Zn4PS2Cl (I4/mmm)

Zn4PS2Cl was built from Ca4AsS2Cl (I4/mmm) by replacing As by P, then replacing Ca by Zn.

How was it computed?
r2SCAN: meta-GGA DFT (VASP), gave the structure
PBEsol: plane-wave DFT (VASP), relaxed for itself
SevenNet-0: machine-learned potential, relaxed for itself
OFR2: meta-GGA DFT (VASP), at the r2SCAN geometry

Computing times, on virtual CPUs of a shared Intel Xeon server
Method | k-points | One run
r2SCAN (VASP) | 9×9×9 | not given
r2SCAN (GPAW) | 9×9×9 | 7.8 min on 8 CPUs
PBEsol (VASP) | 9×9×9 | not given
OFR2 (VASP) | 9×9×9 | not given
HSE06 (VASP) | 5×5×5 | not given
SevenNet-0 | n/a | under 1 s on 1 CPU
One run is the wall time to compute the 8-atom cell from scratch, at fixed geometry with those k-points, plus any analysis of its bands, orbitals and charges, which differs between methods.

A machine-learned potential finds that this structure, once disturbed, distorts and gains at least 199 meV per atom. The formation energy's elemental references include orthorhombic P and the S8 molecule. OFR2 is an orbital-free form of r2SCAN, made for metals, which takes the density's Laplacian in place of the kinetic energy density. The density of states is a broadened average over interpolated bands, and can be 20% or more from the value at the Fermi level itself.

Where are the atoms?
The crystal is tetragonal (I4/mmm). Its primitive cell in JSON:
{"lattice_angstrom": [[-2.5121, 2.5121, 5.3833], [2.5121, -2.5121, 5.3833], [2.5121, 2.5121, -5.3833]], "species": ["S", "S", "Cl", "Zn", "Zn", "Zn", "Zn", "P"], "fractional": [[0.75, 0.25, 0.5], [0.25, 0.75, 0.5], [0.5, 0.5, 0.0], [0.5, 0.0, 0.5], [0.0, 0.5, 0.5], [0.2219, 0.2219, 0.0], [0.7781, 0.7781, 0.0], [0.0, 0.0, 0.0]]}

What does the calculation predict?
Property | Method and value
Formation energy (eV/atom) | r2SCAN gives −0.529, PBEsol gives −0.416, SevenNet-0 gives −0.422
Volume per atom (Å³) | r2SCAN gives 16.99, PBEsol gives 16.46, SevenNet-0 gives 18.33
Density of states within 0.4 eV of E_F (states/eV per atom) | r2SCAN gives 0.12, PBEsol gives 0.19, OFR2 gives 0.18

It has no band gap in r2SCAN.

What is known of its stability?
At 0 K, SevenNet-0 finds it unstable against strain.